Crystal record: ScTi4AlN2 (P-6m2)

The starting structure is that of Ti2AlN (P6_3/mmc), with 1/2 of the Al replaced by Sc in one ordered arrangement.

Method
The geometry is from PBEsol (VASP, 520 eV cutoff) under symmetry constraints. Values from the machine-learned potential MACE-MPA-0 follow a separate relaxation.

Computing times, on virtual CPUs of a shared server
Method | k-points | One run
PBEsol (VASP) | 14×14×3 | 2 min on 2 CPUs
MACE-MPA-0 | n/a | under 1 s on 1 CPU
One run is the wall time to compute the 8-atom cell from scratch, at fixed geometry with those k-points, plus any analysis of its bands, orbitals and charges, which differs between methods.

The density of states is a broadened average over interpolated bands, and can be 20% or more from the value at the Fermi level itself.

Structure
data_ScTi4AlN2
_symmetry_space_group_name_H-M 'P-6m2'
_symmetry_Int_Tables_number 187
_cell_length_a 2.997
_cell_length_b 2.997
_cell_length_c 14.146
_cell_angle_alpha 90
_cell_angle_beta 90
_cell_angle_gamma 120
loop_
_atom_site_label
_atom_site_fract_x
_atom_site_fract_y
_atom_site_fract_z
N1 0.3333 0.6667 0.2627
Al1 0.6667 0.3333 0.5
Sc1 0 0 0
Ti1 0.6667 0.3333 0.1814
Ti2 0 0 0.3428

Stability
At 0 K, MACE-MPA-0 finds it unstable, with imaginary vibration in a supercell of 32 atoms (down to 98i cm⁻¹).

Properties
Method | Formation energy (eV/atom) | Volume per atom (Å³) | Bulk modulus (GPa) | Density of states at E_F (states/eV per atom)
PBEsol | −1.143 | 13.76 | n/a | 0.74
MACE-MPA-0 | −1.047 | 14.18 | 132 | n/a

It has no band gap in PBEsol, and the states at the Fermi level are mainly Ti d and Sc d.